Relaxed structures: Na2Si2O5

Biaxial strain was applied to Na2Si2O5 in the (001) plane. Positive strain is tensile. The atoms and the rest of the lattice relaxed, so that the only stress is the imposed one.

Na2Si2O5 (Ccc2), relaxed in r2SCAN (VASP):
{"group": "Ccc2", "cell": {"a": 6.4, "b": 15.56, "c": 4.942}, "sites": [["Na", "8d", 0.1645, 0.0665, 0.9303], ["O", "4c", 0.25, 0.25, 0.4568], ["O", "8d", 0.0648, 0.3494, 0.0911], ["O", "8d", 0.1914, 0.0802, 0.4581], ["Si", "8d", 0.1482, 0.3438, 0.4059]]}

Na2Si2O5 (Ccc2), -0.5% biaxial strain in the (001) plane, relaxed in r2SCAN (VASP):
{"group": "Ccc2", "cell": {"a": 6.367, "b": 15.485, "c": 4.958}, "sites": [["Na", "8d", 0.1645, 0.0666, 0.929], ["O", "4c", 0.25, 0.25, 0.457], ["O", "8d", 0.0651, 0.3497, 0.0918], ["O", "8d", 0.1908, 0.0796, 0.4585], ["Si", "8d", 0.1481, 0.3442, 0.4058]]}

Na2Si2O5 (Ccc2), -0.5% biaxial strain in the (001) plane, relaxed in PBE (VASP):
{"group": "Ccc2", "cell": {"a": 6.447, "b": 15.655, "c": 5.043}, "sites": [["Na", "8d", 0.1658, 0.0672, 0.9256], ["O", "4c", 0.25, 0.25, 0.4553], ["O", "8d", 0.0621, 0.3498, 0.0964], ["O", "8d", 0.1909, 0.0801, 0.4571], ["Si", "8d", 0.148, 0.3441, 0.407]]}

Na2Si2O5 (Ccc2), +0.5% biaxial strain in the (001) plane, relaxed in r2SCAN (VASP):
{"group": "Ccc2", "cell": {"a": 6.431, "b": 15.641, "c": 4.926}, "sites": [["Na", "8d", 0.1645, 0.0663, 0.9313], ["O", "4c", 0.25, 0.25, 0.4567], ["O", "8d", 0.0645, 0.349, 0.0904], ["O", "8d", 0.192, 0.0808, 0.4577], ["Si", "8d", 0.1482, 0.3434, 0.406]]}

Na2Si2O5 (Ccc2), +0.5% biaxial strain in the (001) plane, relaxed in PBE (VASP):
{"group": "Ccc2", "cell": {"a": 6.512, "b": 15.812, "c": 5.011}, "sites": [["Na", "8d", 0.166, 0.0669, 0.9285], ["O", "4c", 0.25, 0.25, 0.4548], ["O", "8d", 0.0616, 0.349, 0.0949], ["O", "8d", 0.1923, 0.0813, 0.456], ["Si", "8d", 0.148, 0.3432, 0.4069]]}

Na2Si2O5 (Ccc2), +1% biaxial strain in the (001) plane, relaxed in r2SCAN (VASP):
{"group": "Ccc2", "cell": {"a": 6.463, "b": 15.719, "c": 4.911}, "sites": [["Na", "8d", 0.1644, 0.0662, 0.9323], ["O", "4c", 0.25, 0.25, 0.4566], ["O", "8d", 0.0643, 0.3487, 0.0897], ["O", "8d", 0.1927, 0.0814, 0.4574], ["Si", "8d", 0.1482, 0.343, 0.406]]}

Na2Si2O5 (Ccc2), +1% biaxial strain in the (001) plane, relaxed in PBE (VASP):
{"group": "Ccc2", "cell": {"a": 6.545, "b": 15.891, "c": 4.995}, "sites": [["Na", "8d", 0.1661, 0.0668, 0.9298], ["O", "4c", 0.25, 0.25, 0.4546], ["O", "8d", 0.0614, 0.3486, 0.0941], ["O", "8d", 0.193, 0.0819, 0.4556], ["Si", "8d", 0.148, 0.3428, 0.4068]]}

Na2Si2O5 (Ccc2), +1% biaxial strain in the (001) plane, other dimensions held, relaxed in r2SCAN (VASP):
{"group": "Ccc2", "cell": {"a": 6.463, "b": 15.719, "c": 4.942}, "sites": [["Na", "8d", 0.1648, 0.0664, 0.9312], ["O", "4c", 0.25, 0.25, 0.4545], ["O", "8d", 0.0626, 0.3489, 0.0924], ["O", "8d", 0.1923, 0.0814, 0.4566], ["Si", "8d", 0.1482, 0.3432, 0.4062]]}

Na2Si2O5 (Ccc2), +1% biaxial strain in the (001) plane, other dimensions held, relaxed in PBE (VASP):
{"group": "Ccc2", "cell": {"a": 6.545, "b": 15.891, "c": 5.027}, "sites": [["Na", "8d", 0.1666, 0.067, 0.9285], ["O", "4c", 0.25, 0.25, 0.4526], ["O", "8d", 0.0597, 0.3489, 0.0969], ["O", "8d", 0.1927, 0.0819, 0.4549], ["Si", "8d", 0.1479, 0.3429, 0.4071]]}
